Relaxed structures: CaEuFe4Si4

Biaxial strain was applied to CaEuFe4Si4 in the (010) plane. Positive strain is tensile. Indices refer to the conventional cell of the ordered crystal (Cmmm). On the tetragonal axes of the simpler crystal in which Eu and Ca aren't told apart, (010) is of the type {001}. The atoms and the rest of the lattice relaxed, so that the only stress is the imposed one.

CaEuFe4Si4 (Cmmm), -1% biaxial strain in the (010) plane, spin-polarized, relaxed in PBEsol:
{"group": "Cmmm", "cell": {"a": 5.474, "b": 9.914, "c": 5.47}, "sites": [["Ca", "2c", 0, 0.5, 0.5], ["Eu", "2a", 0, 0, 0], ["Fe", "8m", 0.25, 0.25, 0.2519], ["Si", "4i", 0, 0.366, 0], ["Si", "4j", 0, 0.1316, 0.5]]}

CaEuFe4Si4 (Cmmm), -1% biaxial strain in the (010) plane, spin-polarized, relaxed in r2SCAN (doubtful):
{"group": "Cmmm", "cell": {"a": 5.422, "b": 10.655, "c": 5.424}, "sites": [["Ca", "2c", 0, 0.5, 0.5], ["Eu", "2a", 0, 0, 0], ["Fe", "8m", 0.25, 0.25, 0.2498], ["Si", "4i", 0, 0.3812, 0], ["Si", "4j", 0, 0.1189, 0.5]]}

CaEuFe4Si4 (Cmmm), -1% biaxial strain in the (010) plane, spin-polarized, relaxed in HSE06 (doubtful):
{"group": "Cmmm", "cell": {"a": 5.613, "b": 10.636, "c": 5.671}, "sites": [["Ca", "2c", 0, 0.5, 0.5], ["Eu", "2a", 0, 0, 0], ["Fe", "8m", 0.25, 0.25, 0.2664], ["Si", "4i", 0, 0.3809, 0], ["Si", "4j", 0, 0.1118, 0.5]]}

CaEuFe4Si4 (Cmmm), -2% biaxial strain in the (010) plane, spin-polarized, relaxed in PBEsol:
{"group": "Cmmm", "cell": {"a": 5.418, "b": 10.055, "c": 5.415}, "sites": [["Ca", "2c", 0, 0.5, 0.5], ["Eu", "2a", 0, 0, 0], ["Fe", "8m", 0.25, 0.25, 0.2525], ["Si", "4i", 0, 0.3677, 0], ["Si", "4j", 0, 0.1293, 0.5]]}

CaEuFe4Si4 (Cmmm), -2% biaxial strain in the (010) plane, spin-polarized, relaxed in r2SCAN (doubtful):
{"group": "Cmmm", "cell": {"a": 5.367, "b": 10.733, "c": 5.37}, "sites": [["Ca", "2c", 0, 0.5, 0.5], ["Eu", "2a", 0, 0, 0], ["Fe", "8m", 0.25, 0.25, 0.2498], ["Si", "4i", 0, 0.3813, 0], ["Si", "4j", 0, 0.1188, 0.5]]}

CaEuFe4Si4 (Cmmm), -2% biaxial strain in the (010) plane, spin-polarized, relaxed in HSE06 (doubtful):
{"group": "Cmmm", "cell": {"a": 5.557, "b": 10.71, "c": 5.614}, "sites": [["Ca", "2c", 0, 0.5, 0.5], ["Eu", "2a", 0, 0, 0], ["Fe", "8m", 0.25, 0.25, 0.2658], ["Si", "4i", 0, 0.3813, 0], ["Si", "4j", 0, 0.1113, 0.5]]}

CaEuFe4Si4 (Cmmm), -3% biaxial strain in the (010) plane, spin-polarized, relaxed in PBEsol:
{"group": "Cmmm", "cell": {"a": 5.363, "b": 10.189, "c": 5.36}, "sites": [["Ca", "2c", 0, 0.5, 0.5], ["Eu", "2a", 0, 0, 0], ["Fe", "8m", 0.25, 0.25, 0.2533], ["Si", "4i", 0, 0.369, 0], ["Si", "4j", 0, 0.1274, 0.5]]}

CaEuFe4Si4 (Cmmm), -3% biaxial strain in the (010) plane, spin-polarized, relaxed in r2SCAN (doubtful):
{"group": "Cmmm", "cell": {"a": 5.312, "b": 10.816, "c": 5.315}, "sites": [["Ca", "2c", 0, 0.5, 0.5], ["Eu", "2a", 0, 0, 0], ["Fe", "8m", 0.25, 0.25, 0.2499], ["Si", "4i", 0, 0.3814, 0], ["Si", "4j", 0, 0.1187, 0.5]]}

CaEuFe4Si4 (Cmmm), -3% biaxial strain in the (010) plane, spin-polarized, relaxed in HSE06 (doubtful):
{"group": "Cmmm", "cell": {"a": 5.5, "b": 10.786, "c": 5.556}, "sites": [["Ca", "2c", 0, 0.5, 0.5], ["Eu", "2a", 0, 0, 0], ["Fe", "8m", 0.25, 0.25, 0.2651], ["Si", "4i", 0, 0.3817, 0], ["Si", "4j", 0, 0.1108, 0.5]]}

CaEuFe4Si4 (Cmmm), -3% biaxial strain in the (010) plane, other dimensions held, spin-polarized, relaxed in PBEsol:
{"group": "Cmmm", "cell": {"a": 5.363, "b": 9.793, "c": 5.36}, "sites": [["Ca", "2c", 0, 0.5, 0.5], ["Eu", "2a", 0, 0, 0], ["Fe", "8m", 0.25, 0.25, 0.2524], ["Si", "4i", 0, 0.3695, 0], ["Si", "4j", 0, 0.1279, 0.5]]}

CaEuFe4Si4 (Cmmm), -3% biaxial strain in the (010) plane, other dimensions held, spin-polarized, relaxed in r2SCAN (doubtful):
{"group": "Cmmm", "cell": {"a": 5.312, "b": 10.583, "c": 5.315}, "sites": [["Ca", "2c", 0, 0.5, 0.5], ["Eu", "2a", 0, 0, 0], ["Fe", "8m", 0.25, 0.25, 0.25], ["Si", "4i", 0, 0.3821, 0], ["Si", "4j", 0, 0.1179, 0.5]]}

CaEuFe4Si4 (Cmmm), -3% biaxial strain in the (010) plane, other dimensions held, spin-polarized, relaxed in HSE06 (doubtful):
{"group": "Cmmm", "cell": {"a": 5.5, "b": 10.571, "c": 5.556}, "sites": [["Ca", "2c", 0, 0.5, 0.5], ["Eu", "2a", 0, 0, 0], ["Fe", "8m", 0.25, 0.25, 0.264], ["Si", "4i", 0, 0.3818, 0], ["Si", "4j", 0, 0.1114, 0.5]]}
